Mg2Zn4S2TeSe3 (C2)

Mg2Zn4S2TeSe3 was built from MgZn2SSe2 (Imm2; itself made from ZnSe by substitution) by replacing 25% of the Se by Te in an ordered pattern.

How was it computed?
Our DFT code relaxed the cell in r2SCAN, with our DFT code's soft PAW datasets, plane waves to 500 eV, Gaussian smearing of 0.02 eV. That geometry also served for the hybrid HSE06 (our DFT code). A copy was also relaxed with PBEsol (our DFT code).

Computing times, on virtual CPUs of a shared AMD EPYC server
Method | k-points | One run
r2SCAN (our DFT code) | 5×5×5 | 2.5 min on 1 CPU
PBEsol (our DFT code) | 5×5×5 | 93 s on 1 CPU
MGGAC (VASP) | 5×5×5 | not given
HISS (our DFT code) | 3×3×3 | 61 s on 2 CPUs
HSE06 (our DFT code) | 3×3×3 | 62 s on 2 CPUs
One run is the wall time to compute the 12-atom cell from scratch, at fixed geometry with those k-points, plus any analysis of its bands, orbitals and charges, which differs between methods.

Spin-orbit coupling is left out of the properties listed below, though the crystal holds Te. The formation energy's elemental references include the S8 molecule.

Where are the atoms?
{"space_group": "C2 (No. 5)", "abc_angstrom": [5.748, 17.203, 5.746], "angles": [90, 90.24, 90], "sites": [["Mg", "4c", 0.2498, 0.9228, 0.2459], ["S", "2a", 0, 0.5035, 0], ["S", "2b", 0, 0.0021, 0.5], ["Zn", "4c", 0.2602, 0.2516, 0.2619], ["Zn", "4c", 0.2586, 0.0766, 0.74], ["Te", "2a", 0, 0.1641, 0], ["Se", "2b", 0, 0.6633, 0.5], ["Se", "2a", 0, 0.8318, 0], ["Se", "2b", 0, 0.3332, 0.5]]}

What does the calculation predict?
Property | r2SCAN | HSE06 | PBEsol
Band gap (eV) | 2.05 | 2.54 | 1.43
Formation energy (eV/atom) | −1.035 | n/a | −0.840
Volume per atom (Å³) | 23.67 | n/a | 23.32
Mean static permittivity | 8.6 | n/a | 9.3

In r2SCAN the gap is direct in this ordered cell; the valence edge is mainly Se p and Te p.

What is known of its stability?
At 0 K, r2SCAN finds no imaginary vibration at the zone centre.